Relaxed structures: Al4PAsSb2

Shear strain was applied to Al4PAsSb2 between [1-100] and [11-20]. The strain is the decrease of the right angle between them, in hundredths of a radian. Indices refer to the conventional cell of the ordered crystal (R3m). Only the atoms relaxed in the strained cells.

Al4PAsSb2 (R3m), relaxed in HSE06 (our DFT code):
{"group": "R3m", "cell": {"a": 4.151, "c": 40.808}, "sites": [["Al", "3a", 0, 0, 0.006], ["Al", "3a", 0, 0, 0.2497], ["Al", "3a", 0, 0, 0.4933], ["Al", "3a", 0, 0, 0.7517], ["As", "3a", 0, 0, 0.0663], ["P", "3a", 0, 0, 0.81], ["Sb", "3a", 0, 0, 0.3147], ["Sb", "3a", 0, 0, 0.5584]]}

Al4PAsSb2 (R3m), relaxed in optB86b-vdW (VASP):
{"group": "R3m", "cell": {"a": 4.169, "c": 40.99}, "sites": [["Al", "3a", 0, 0, 0.2482], ["Al", "3a", 0, 0, 0.5069], ["Al", "3a", 0, 0, 0.7503], ["Al", "3a", 0, 0, 0.9939], ["As", "3a", 0, 0, 0.9336], ["P", "3a", 0, 0, 0.19], ["Sb", "3a", 0, 0, 0.4417], ["Sb", "3a", 0, 0, 0.6853]]}

Al4PAsSb2 (R3m), relaxed in SOGGA11 (VASP):
{"group": "R3m", "cell": {"a": 4.143, "c": 40.817}, "sites": [["Al", "3a", 0, 0, 0.2483], ["Al", "3a", 0, 0, 0.5077], ["Al", "3a", 0, 0, 0.7502], ["Al", "3a", 0, 0, 0.9931], ["As", "3a", 0, 0, 0.933], ["P", "3a", 0, 0, 0.1902], ["Sb", "3a", 0, 0, 0.4423], ["Sb", "3a", 0, 0, 0.6852]]}

Al4PAsSb2 (R3m), relaxed in r2SCAN+rVV10 (our DFT code):
{"group": "R3m", "cell": {"a": 4.143, "c": 40.729}, "sites": [["Al", "3a", 0, 0, 0.2483], ["Al", "3a", 0, 0, 0.5068], ["Al", "3a", 0, 0, 0.7503], ["Al", "3a", 0, 0, 0.9939], ["As", "3a", 0, 0, 0.9337], ["P", "3a", 0, 0, 0.19], ["Sb", "3a", 0, 0, 0.4416], ["Sb", "3a", 0, 0, 0.6853]]}

Al4PAsSb2 (R3m), relaxed in CAM-B3LYP+SOC (our DFT code):
{"group": "R3m", "cell": {"a": 4.146, "c": 40.796}, "sites": [["Al", "3a", 0, 0, 0.2483], ["Al", "3a", 0, 0, 0.5063], ["Al", "3a", 0, 0, 0.7503], ["Al", "3a", 0, 0, 0.9943], ["As", "3a", 0, 0, 0.934], ["P", "3a", 0, 0, 0.1901], ["Sb", "3a", 0, 0, 0.4413], ["Sb", "3a", 0, 0, 0.6853]]}

Al4PAsSb2 (R3m), relaxed in optB88-vdW (CP2K):
{"group": "R3m", "cell": {"a": 4.189, "c": 41.133}, "sites": [["Al", "3a", 0, 0, 0.0059], ["Al", "3a", 0, 0, 0.2496], ["Al", "3a", 0, 0, 0.4933], ["Al", "3a", 0, 0, 0.7518], ["As", "3a", 0, 0, 0.0663], ["P", "3a", 0, 0, 0.8098], ["Sb", "3a", 0, 0, 0.3148], ["Sb", "3a", 0, 0, 0.5586]]}

Al4PAsSb2 (R3m), +1.2% shear strain between [1-100] and [11-20], relaxed in HSE06 (our DFT code):
8
Lattice="3.5821 -2.0537 0 -0.0249 -4.1506 0 -1.1857 2.0681 -13.6025" pbc="T T T"
Sb 0 -0.007 -12.84
Al 0 0.008 -10.188
Sb 1.186 -2.07 -9.186
Al 1.186 -2.065 -6.527
P 2.371 -4.137 -5.848
Al 2.371 -4.135 -3.472
As 0 -0.006 -2.706
Al 0 0.004 -0.243

Al4PAsSb2 (R3m), +1.2% shear strain between [1-100] and [11-20], relaxed in PBEsol (our DFT code):
8
Lattice="3.5763 -2.0504 0 -0.0249 -4.144 0 -1.1838 2.0648 -13.5765" pbc="T T T"
Sb 0 -0.007 -12.815
Al 0 0.009 -10.169
Sb 1.184 -2.067 -9.162
Al 1.184 -2.061 -6.508
P 2.368 -4.13 -5.84
Al 2.368 -4.129 -3.465
As 0 -0.007 -2.707
Al 0 0.003 -0.247

Al4PAsSb2 (R3m), +1.2% shear strain between [1-100] and [11-20], relaxed in r2SCAN (our DFT code):
8
Lattice="3.5852 -2.0555 0 -0.0249 -4.1542 0 -1.1867 2.0699 -13.6094" pbc="T T T"
Sb 0 -0.007 -12.848
Al 0 0.008 -10.194
Sb 1.187 -2.072 -9.19
Al 1.187 -2.067 -6.529
P 2.373 -4.141 -5.849
Al 2.373 -4.139 -3.471
As 0 -0.006 -2.707
Al 0 0.003 -0.246

Al4PAsSb2 (R3m), +1.2% shear strain between [1-100] and [11-20], relaxed in optB86b-vdW (VASP):
8
Lattice="3.5978 -2.0628 0 -0.025 -4.1688 0 -1.1909 2.0772 -13.6635" pbc="T T T"
Sb 0 -0.007 -12.898
Al 0 0.009 -10.234
Sb 1.191 -2.079 -9.221
Al 1.191 -2.073 -6.548
P 2.382 -4.155 -5.874
Al 2.382 -4.154 -3.49
As 0 -0.006 -2.724
Al 0 0.003 -0.25

Al4PAsSb2 (R3m), +1.2% shear strain between [1-100] and [11-20], relaxed in SOGGA11 (VASP):
8
Lattice="3.5757 -2.0501 0 -0.0249 -4.1432 0 -1.1836 2.0644 -13.606" pbc="T T T"
Sb 0.013 -0.033 -12.85
Al -0.004 0.022 -10.195
Sb 1.179 -2.054 -9.157
Al 1.182 -2.055 -6.489
P 2.366 -4.126 -5.842
Al 2.359 -4.119 -3.472
As -0.007 0 -2.735
Al 0.013 -0.022 -0.282

Al4PAsSb2 (R3m), +1.2% shear strain between [1-100] and [11-20], relaxed in r2SCAN+rVV10 (our DFT code):
8
Lattice="3.5752 -2.0498 0 -0.0249 -4.1427 0 -1.1835 2.0642 -13.5765" pbc="T T T"
Sb 0 -0.007 -12.816
Al 0 0.008 -10.17
Sb 1.183 -2.066 -9.166
Al 1.183 -2.06 -6.512
P 2.367 -4.129 -5.836
Al 2.367 -4.128 -3.462
As 0 -0.006 -2.702
Al 0 0.003 -0.247

Al4PAsSb2 (R3m), +1.2% shear strain between [1-100] and [11-20], relaxed in CAM-B3LYP+SOC (our DFT code):
8
Lattice="3.5782 -2.0515 0 -0.0249 -4.1461 0 -1.1844 2.0659 -13.5983" pbc="T T T"
Sb 0 -0.006 -12.837
Al 0 0.007 -10.187
Sb 1.184 -2.069 -9.196
Al 1.184 -2.064 -6.541
P 2.369 -4.133 -5.842
Al 2.369 -4.131 -3.467
As 0 -0.004 -2.692
Al 0 0.004 -0.232

Al4PAsSb2 (R3m), +1.2% shear strain between [1-100] and [11-20], relaxed in optB88-vdW (CP2K):
8
Lattice="3.6153 -2.0728 0 -0.0251 -4.1891 0 -1.1967 2.0873 -13.7112" pbc="T T T"
Sb 0 -0.006 -12.948
Al 0 0.007 -10.267
Sb 1.197 -2.09 -9.265
Al 1.197 -2.084 -6.579
P 2.393 -4.175 -5.889
Al 2.393 -4.174 -3.501
As 0 -0.005 -2.725
Al 0 0.003 -0.243

Al4PAsSb2 (R3m), +2.4% shear strain between [1-100] and [11-20], relaxed in HSE06 (our DFT code):
8
Lattice="3.5696 -2.0322 0 -0.0498 -4.1506 0 -1.1733 2.0609 -13.6025" pbc="T T T"
Sb 0 -0.013 -12.84
Al 0 0.016 -10.188
Sb 1.173 -2.065 -9.186
Al 1.173 -2.055 -6.527
P 2.347 -4.124 -5.848
Al 2.347 -4.12 -3.472
As 0 -0.012 -2.706
Al 0 0.007 -0.243

Al4PAsSb2 (R3m), +2.4% shear strain between [1-100] and [11-20], relaxed in PBEsol (our DFT code):
8
Lattice="3.5639 -2.0289 0 -0.0497 -4.144 0 -1.1714 2.0576 -13.5765" pbc="T T T"
Sb 0 -0.015 -12.815
Al 0 0.017 -10.169
Sb 1.171 -2.061 -9.162
Al 1.171 -2.049 -6.508
P 2.343 -4.117 -5.84
Al 2.343 -4.114 -3.465
As 0 -0.013 -2.707
Al 0 0.006 -0.247

Al4PAsSb2 (R3m), +2.4% shear strain between [1-100] and [11-20], relaxed in r2SCAN (our DFT code):
8
Lattice="3.5727 -2.0339 0 -0.0498 -4.1542 0 -1.1743 2.0627 -13.6094" pbc="T T T"
Sb 0 -0.013 -12.848
Al 0 0.016 -10.194
Sb 1.174 -2.067 -9.19
Al 1.174 -2.056 -6.529
P 2.349 -4.127 -5.849
Al 2.349 -4.124 -3.471
As 0 -0.011 -2.707
Al 0 0.007 -0.246

Al4PAsSb2 (R3m), +2.4% shear strain between [1-100] and [11-20], relaxed in optB86b-vdW (VASP):
8
Lattice="3.5853 -2.0411 0 -0.05 -4.1688 0 -1.1784 2.07 -13.6635" pbc="T T T"
Sb 0.001 -0.015 -12.898
Al 0 0.017 -10.234
Sb 1.179 -2.074 -9.221
Al 1.178 -2.062 -6.548
P 2.357 -4.141 -5.874
Al 2.357 -4.139 -3.49
As 0 -0.013 -2.723
Al 0 0.006 -0.25

Al4PAsSb2 (R3m), +2.4% shear strain between [1-100] and [11-20], relaxed in SOGGA11 (VASP):
8
Lattice="3.5633 -2.0286 0 -0.0497 -4.1432 0 -1.1712 2.0573 -13.606" pbc="T T T"
Sb 0.015 -0.044 -12.85
Al -0.006 0.034 -10.195
Sb 1.166 -2.047 -9.153
Al 1.171 -2.042 -6.483
P 2.343 -4.114 -5.842
Al 2.333 -4.103 -3.473
As -0.008 -0.008 -2.739
Al 0.014 -0.019 -0.288

Al4PAsSb2 (R3m), +2.4% shear strain between [1-100] and [11-20], relaxed in r2SCAN+rVV10 (our DFT code):
8
Lattice="3.5628 -2.0283 0 -0.0497 -4.1427 0 -1.171 2.057 -13.5765" pbc="T T T"
Sb 0 -0.014 -12.816
Al 0 0.017 -10.17
Sb 1.171 -2.061 -9.166
Al 1.17 -2.049 -6.512
P 2.342 -4.116 -5.836
Al 2.342 -4.112 -3.462
As 0 -0.012 -2.702
Al 0 0.006 -0.247

Al4PAsSb2 (R3m), +2.4% shear strain between [1-100] and [11-20], relaxed in CAM-B3LYP+SOC (our DFT code):
8
Lattice="3.5658 -2.03 0 -0.0498 -4.1461 0 -1.172 2.0587 -13.5983" pbc="T T T"
Sb 0 -0.012 -12.837
Al 0 0.014 -10.187
Sb 1.172 -2.064 -9.196
Al 1.171 -2.055 -6.541
P 2.344 -4.12 -5.842
Al 2.344 -4.115 -3.467
As 0 -0.009 -2.692
Al 0 0.008 -0.232

Al4PAsSb2 (R3m), +2.4% shear strain between [1-100] and [11-20], relaxed in optB88-vdW (CP2K):
8
Lattice="3.6027 -2.051 0 -0.0503 -4.1891 0 -1.1842 2.08 -13.7112" pbc="T T T"
Sb 0 -0.012 -12.948
Al 0 0.015 -10.267
Sb 1.184 -2.084 -9.265
Al 1.183 -2.075 -6.579
P 2.368 -4.161 -5.889
Al 2.368 -4.159 -3.501
As 0 -0.011 -2.725
Al 0 0.007 -0.243

Al4PAsSb2 (R3m), +3.6% shear strain between [1-100] and [11-20], relaxed in HSE06 (our DFT code):
8
Lattice="3.5572 -2.0106 0 -0.0747 -4.1506 0 -1.1608 2.0537 -13.6025" pbc="T T T"
Sb 0.001 -0.02 -12.84
Al -0.001 0.024 -10.189
Sb 1.161 -2.06 -9.186
Al 1.16 -2.044 -6.527
P 2.322 -4.111 -5.848
Al 2.322 -4.105 -3.472
As 0.001 -0.017 -2.705
Al 0 0.011 -0.243

Al4PAsSb2 (R3m), +3.6% shear strain between [1-100] and [11-20], relaxed in PBEsol (our DFT code):
8
Lattice="3.5515 -2.0074 0 -0.0746 -4.144 0 -1.159 2.0504 -13.5765" pbc="T T T"
Sb 0.001 -0.022 -12.815
Al 0 0.026 -10.169
Sb 1.159 -2.056 -9.162
Al 1.157 -2.037 -6.508
P 2.317 -4.103 -5.84
Al 2.318 -4.099 -3.465
As 0.001 -0.02 -2.706
Al 0 0.009 -0.247

Al4PAsSb2 (R3m), +3.6% shear strain between [1-100] and [11-20], relaxed in r2SCAN (our DFT code):
8
Lattice="3.5602 -2.0123 0 -0.0748 -4.1542 0 -1.1618 2.0555 -13.6094" pbc="T T T"
Sb 0.001 -0.02 -12.848
Al -0.001 0.024 -10.194
Sb 1.162 -2.062 -9.191
Al 1.16 -2.046 -6.529
P 2.324 -4.113 -5.849
Al 2.324 -4.108 -3.471
As 0.001 -0.017 -2.707
Al 0 0.01 -0.246

Al4PAsSb2 (R3m), +3.6% shear strain between [1-100] and [11-20], relaxed in optB86b-vdW (VASP):
8
Lattice="3.5728 -2.0194 0 -0.075 -4.1688 0 -1.1659 2.0628 -13.6635" pbc="T T T"
Sb 0.001 -0.022 -12.898
Al 0 0.026 -10.234
Sb 1.166 -2.068 -9.221
Al 1.164 -2.051 -6.548
P 2.331 -4.127 -5.874
Al 2.332 -4.123 -3.49
As 0.001 -0.019 -2.723
Al 0 0.009 -0.25

Al4PAsSb2 (R3m), +3.6% shear strain between [1-100] and [11-20], relaxed in SOGGA11 (VASP):
8
Lattice="3.5508 -2.007 0 -0.0746 -4.1432 0 -1.1588 2.0501 -13.606" pbc="T T T"
Sb 0.015 -0.054 -12.849
Al -0.008 0.047 -10.196
Sb 1.152 -2.04 -9.149
Al 1.16 -2.03 -6.475
P 2.321 -4.103 -5.843
Al 2.307 -4.088 -3.474
As -0.008 -0.017 -2.743
Al 0.014 -0.015 -0.294

Al4PAsSb2 (R3m), +3.6% shear strain between [1-100] and [11-20], relaxed in r2SCAN+rVV10 (our DFT code):
8
Lattice="3.5504 -2.0068 0 -0.0746 -4.1427 0 -1.1586 2.0498 -13.5765" pbc="T T T"
Sb 0.001 -0.021 -12.816
Al -0.001 0.025 -10.171
Sb 1.159 -2.056 -9.166
Al 1.157 -2.038 -6.512
P 2.317 -4.102 -5.836
Al 2.317 -4.097 -3.462
As 0.001 -0.018 -2.702
Al 0 0.01 -0.247

Al4PAsSb2 (R3m), +3.6% shear strain between [1-100] and [11-20], relaxed in CAM-B3LYP+SOC (our DFT code):
8
Lattice="3.5533 -2.0084 0 -0.0746 -4.1461 0 -1.1596 2.0515 -13.5983" pbc="T T T"
Sb 0.001 -0.017 -12.837
Al -0.001 0.021 -10.187
Sb 1.159 -2.059 -9.196
Al 1.158 -2.046 -6.541
P 2.319 -4.107 -5.842
Al 2.319 -4.1 -3.467
As 0.001 -0.014 -2.692
Al 0 0.012 -0.232

Al4PAsSb2 (R3m), +3.6% shear strain between [1-100] and [11-20], relaxed in optB88-vdW (CP2K):
8
Lattice="3.5902 -2.0293 0 -0.0754 -4.1891 0 -1.1716 2.0728 -13.7112" pbc="T T T"
Sb 0.001 -0.019 -12.948
Al 0 0.023 -10.267
Sb 1.172 -2.079 -9.265
Al 1.17 -2.065 -6.579
P 2.343 -4.147 -5.889
Al 2.343 -4.144 -3.501
As 0.001 -0.016 -2.725
Al 0 0.01 -0.243
